Relaxed structures: SrBiFeMnO6

A uniaxial stress strained SrBiFeMnO6 along [0001]. Positive strain is tensile. The atoms and the rest of the lattice relaxed, so that the only stress is the imposed one.

SrBiFeMnO6 (R3), spin-polarized, relaxed in PBE (GPAW):
{"group": "R3", "cell": {"a": 5.561, "c": 13.513}, "sites": [["Bi", "3a", 0, 0, 0.7755], ["Fe", "3a", 0, 0, 0.5006], ["Mn", "3a", 0, 0, 0.0021], ["O", "9b", 0.0087, 0.4424, 0.7468], ["O", "9b", 0.1305, 0.7771, 0.5757], ["Sr", "3a", 0, 0, 0.2544]]}

SrBiFeMnO6 (R3), -1.5% uniaxial strain along [0001], spin-polarized, relaxed in PBE (GPAW):
{"group": "R3", "cell": {"a": 5.579, "c": 13.31}, "sites": [["Bi", "3a", 0, 0, 0.7735], ["Fe", "3a", 0, 0, 0.501], ["Mn", "3a", 0, 0, 0.0021], ["O", "9b", 0.009, 0.4407, 0.7472], ["O", "9b", 0.1284, 0.7746, 0.5761], ["Sr", "3a", 0, 0, 0.2535]]}

SrBiFeMnO6 (R3), -3% uniaxial strain along [0001], spin-polarized, relaxed in PBE (GPAW):
{"group": "R3", "cell": {"a": 5.598, "c": 13.108}, "sites": [["Bi", "3a", 0, 0, 0.7714], ["Fe", "3a", 0, 0, 0.5013], ["Mn", "3a", 0, 0, 0.0021], ["O", "9b", 0.0092, 0.4388, 0.7477], ["O", "9b", 0.1262, 0.7721, 0.5764], ["Sr", "3a", 0, 0, 0.2528]]}

SrBiFeMnO6 (R3), -4.5% uniaxial strain along [0001], spin-polarized, relaxed in PBE (GPAW):
{"group": "R3", "cell": {"a": 5.618, "c": 12.905}, "sites": [["Bi", "3a", 0, 0, 0.7694], ["Fe", "3a", 0, 0, 0.5017], ["Mn", "3a", 0, 0, 0.0021], ["O", "9b", 0.0094, 0.437, 0.7481], ["O", "9b", 0.124, 0.7697, 0.5767], ["Sr", "3a", 0, 0, 0.2523]]}

SrBiFeMnO6 (R3), -4.5% uniaxial strain along [0001], other dimensions held, spin-polarized, relaxed in PBE (GPAW):
{"group": "R3", "cell": {"a": 5.561, "c": 12.905}, "sites": [["Bi", "3a", 0, 0, 0.7679], ["Fe", "3a", 0, 0, 0.5017], ["Mn", "3a", 0, 0, 0.0018], ["O", "9b", 0.0085, 0.4371, 0.7481], ["O", "9b", 0.1244, 0.7716, 0.5774], ["Sr", "3a", 0, 0, 0.2523]]}
